Relaxed structures: HfMoO5

Hydrostatic pressure was applied to HfMoO5. The atoms and the lattice relaxed at each pressure.

HfMoO5 (Pmn21), at 2 GPa, relaxed in PBEsol (VASP):
{"group": "Pmn2_1", "cell": {"a": 3.811, "b": 3.905, "c": 13.074}, "sites": [["Hf", "2a", 0, 0.9941, 0.1496], ["Mo", "2a", 0, 0.9127, 0.8546], ["O", "2a", 0, 0.0256, 0.3278], ["O", "2a", 0, 0.4704, 0.8505], ["O", "2a", 0, 0.4942, 0.1276], ["O", "2a", 0, 0.9799, 0.9871], ["O", "2a", 0, 0.9963, 0.7029]]}

HfMoO5 (Pmn21), at 4 GPa, relaxed in PBEsol (VASP):
{"group": "Pmn2_1", "cell": {"a": 3.796, "b": 3.887, "c": 13.029}, "sites": [["Hf", "2a", 0, 0.9937, 0.1496], ["Mo", "2a", 0, 0.9122, 0.8548], ["O", "2a", 0, 0.0255, 0.328], ["O", "2a", 0, 0.4678, 0.8506], ["O", "2a", 0, 0.4938, 0.1264], ["O", "2a", 0, 0.9792, 0.9876], ["O", "2a", 0, 0.9959, 0.7029]]}

HfMoO5 (Pmn21), at 6 GPa, relaxed in PBEsol (VASP):
{"group": "Pmn2_1", "cell": {"a": 3.781, "b": 3.87, "c": 12.989}, "sites": [["Hf", "2a", 0, 0.9933, 0.1497], ["Mo", "2a", 0, 0.9118, 0.8551], ["O", "2a", 0, 0.0254, 0.3283], ["O", "2a", 0, 0.4654, 0.8507], ["O", "2a", 0, 0.4934, 0.1253], ["O", "2a", 0, 0.9786, 0.988], ["O", "2a", 0, 0.9954, 0.7029]]}
